Relaxed structures: Zr2MnZn

Hydrostatic pressure was applied to Zr2MnZn. The atoms and the lattice relaxed at each pressure.

Zr2MnZn (P4/mmm), relaxed in r2SCAN (our DFT code):
{"group": "P4/mmm", "cell": {"a": 4.554, "c": 3.307}, "sites": [["Mn", "1a", 0, 0, 0], ["Zn", "1c", 0.5, 0.5, 0], ["Zr", "2e", 0, 0.5, 0.5]]}

Zr2MnZn (P4/mmm), relaxed in PBEsol (Quantum ESPRESSO):
{"group": "P4/mmm", "cell": {"a": 4.509, "c": 3.266}, "sites": [["Mn", "1a", 0, 0, 0], ["Zn", "1c", 0.5, 0.5, 0], ["Zr", "2e", 0, 0.5, 0.5]]}

Zr2MnZn (P4/mmm), relaxed in LDA (VASP):
{"group": "P4/mmm", "cell": {"a": 4.47, "c": 3.243}, "sites": [["Mn", "1a", 0, 0, 0], ["Zn", "1c", 0.5, 0.5, 0], ["Zr", "2e", 0, 0.5, 0.5]]}

Zr2MnZn (P4/mmm), relaxed in r2SCAN+rVV10 (our DFT code):
{"group": "P4/mmm", "cell": {"a": 4.539, "c": 3.296}, "sites": [["Mn", "1a", 0, 0, 0], ["Zn", "1c", 0.5, 0.5, 0], ["Zr", "2e", 0, 0.5, 0.5]]}

Zr2MnZn (P4/mmm), relaxed in mBEEF (VASP):
{"group": "P4/mmm", "cell": {"a": 4.552, "c": 3.29}, "sites": [["Mn", "1a", 0, 0, 0], ["Zn", "1c", 0.5, 0.5, 0], ["Zr", "2e", 0, 0.5, 0.5]]}

Zr2MnZn (P4/mmm), relaxed in HSE06 (our DFT code):
{"group": "P4/mmm", "cell": {"a": 4.553, "c": 3.333}, "sites": [["Mn", "1a", 0, 0, 0], ["Zn", "1c", 0.5, 0.5, 0], ["Zr", "2e", 0, 0.5, 0.5]]}

Zr2MnZn (P4/mmm), at 2.5 GPa, relaxed in r2SCAN (our DFT code):
{"group": "P4/mmm", "cell": {"a": 4.527, "c": 3.287}, "sites": [["Mn", "1a", 0, 0, 0], ["Zn", "1c", 0.5, 0.5, 0], ["Zr", "2e", 0, 0.5, 0.5]]}

Zr2MnZn (P4/mmm), at 2.5 GPa, relaxed in PBEsol (Quantum ESPRESSO):
{"group": "P4/mmm", "cell": {"a": 4.482, "c": 3.249}, "sites": [["Mn", "1a", 0, 0, 0], ["Zn", "1c", 0.5, 0.5, 0], ["Zr", "2e", 0, 0.5, 0.5]]}

Zr2MnZn (P4/mmm), at 2.5 GPa, relaxed in LDA (VASP):
{"group": "P4/mmm", "cell": {"a": 4.445, "c": 3.226}, "sites": [["Mn", "1a", 0, 0, 0], ["Zn", "1c", 0.5, 0.5, 0], ["Zr", "2e", 0, 0.5, 0.5]]}

Zr2MnZn (P4/mmm), at 2.5 GPa, relaxed in r2SCAN+rVV10 (our DFT code):
{"group": "P4/mmm", "cell": {"a": 4.513, "c": 3.277}, "sites": [["Mn", "1a", 0, 0, 0], ["Zn", "1c", 0.5, 0.5, 0], ["Zr", "2e", 0, 0.5, 0.5]]}

Zr2MnZn (P4/mmm), at 2.5 GPa, relaxed in mBEEF (VASP):
{"group": "P4/mmm", "cell": {"a": 4.528, "c": 3.274}, "sites": [["Mn", "1a", 0, 0, 0], ["Zn", "1c", 0.5, 0.5, 0], ["Zr", "2e", 0, 0.5, 0.5]]}

Zr2MnZn (P4/mmm), at 2.5 GPa, relaxed in HSE06 (our DFT code):
{"group": "P4/mmm", "cell": {"a": 4.526, "c": 3.311}, "sites": [["Mn", "1a", 0, 0, 0], ["Zn", "1c", 0.5, 0.5, 0], ["Zr", "2e", 0, 0.5, 0.5]]}

Zr2MnZn (P4/mmm), at 5 GPa, relaxed in r2SCAN (our DFT code):
{"group": "P4/mmm", "cell": {"a": 4.501, "c": 3.269}, "sites": [["Mn", "1a", 0, 0, 0], ["Zn", "1c", 0.5, 0.5, 0], ["Zr", "2e", 0, 0.5, 0.5]]}

Zr2MnZn (P4/mmm), at 5 GPa, relaxed in PBEsol (Quantum ESPRESSO):
{"group": "P4/mmm", "cell": {"a": 4.458, "c": 3.233}, "sites": [["Mn", "1a", 0, 0, 0], ["Zn", "1c", 0.5, 0.5, 0], ["Zr", "2e", 0, 0.5, 0.5]]}

Zr2MnZn (P4/mmm), at 5 GPa, relaxed in LDA (VASP):
{"group": "P4/mmm", "cell": {"a": 4.422, "c": 3.212}, "sites": [["Mn", "1a", 0, 0, 0], ["Zn", "1c", 0.5, 0.5, 0], ["Zr", "2e", 0, 0.5, 0.5]]}

Zr2MnZn (P4/mmm), at 5 GPa, relaxed in r2SCAN+rVV10 (our DFT code):
{"group": "P4/mmm", "cell": {"a": 4.488, "c": 3.26}, "sites": [["Mn", "1a", 0, 0, 0], ["Zn", "1c", 0.5, 0.5, 0], ["Zr", "2e", 0, 0.5, 0.5]]}

Zr2MnZn (P4/mmm), at 5 GPa, relaxed in mBEEF (VASP):
{"group": "P4/mmm", "cell": {"a": 4.505, "c": 3.259}, "sites": [["Mn", "1a", 0, 0, 0], ["Zn", "1c", 0.5, 0.5, 0], ["Zr", "2e", 0, 0.5, 0.5]]}

Zr2MnZn (P4/mmm), at 5 GPa, relaxed in HSE06 (our DFT code):
{"group": "P4/mmm", "cell": {"a": 4.501, "c": 3.29}, "sites": [["Mn", "1a", 0, 0, 0], ["Zn", "1c", 0.5, 0.5, 0], ["Zr", "2e", 0, 0.5, 0.5]]}

Zr2MnZn (P4/mmm), at 7.5 GPa, relaxed in r2SCAN (our DFT code):
{"group": "P4/mmm", "cell": {"a": 4.478, "c": 3.252}, "sites": [["Mn", "1a", 0, 0, 0], ["Zn", "1c", 0.5, 0.5, 0], ["Zr", "2e", 0, 0.5, 0.5]]}

Zr2MnZn (P4/mmm), at 7.5 GPa, relaxed in LDA (VASP):
{"group": "P4/mmm", "cell": {"a": 4.4, "c": 3.198}, "sites": [["Mn", "1a", 0, 0, 0], ["Zn", "1c", 0.5, 0.5, 0], ["Zr", "2e", 0, 0.5, 0.5]]}

Zr2MnZn (P4/mmm), at 7.5 GPa, relaxed in r2SCAN+rVV10 (our DFT code):
{"group": "P4/mmm", "cell": {"a": 4.465, "c": 3.243}, "sites": [["Mn", "1a", 0, 0, 0], ["Zn", "1c", 0.5, 0.5, 0], ["Zr", "2e", 0, 0.5, 0.5]]}

Zr2MnZn (P4/mmm), at 7.5 GPa, relaxed in mBEEF (VASP):
{"group": "P4/mmm", "cell": {"a": 4.481, "c": 3.246}, "sites": [["Mn", "1a", 0, 0, 0], ["Zn", "1c", 0.5, 0.5, 0], ["Zr", "2e", 0, 0.5, 0.5]]}

Zr2MnZn (P4/mmm), at 7.5 GPa, relaxed in HSE06 (our DFT code):
{"group": "P4/mmm", "cell": {"a": 4.478, "c": 3.27}, "sites": [["Mn", "1a", 0, 0, 0], ["Zn", "1c", 0.5, 0.5, 0], ["Zr", "2e", 0, 0.5, 0.5]]}
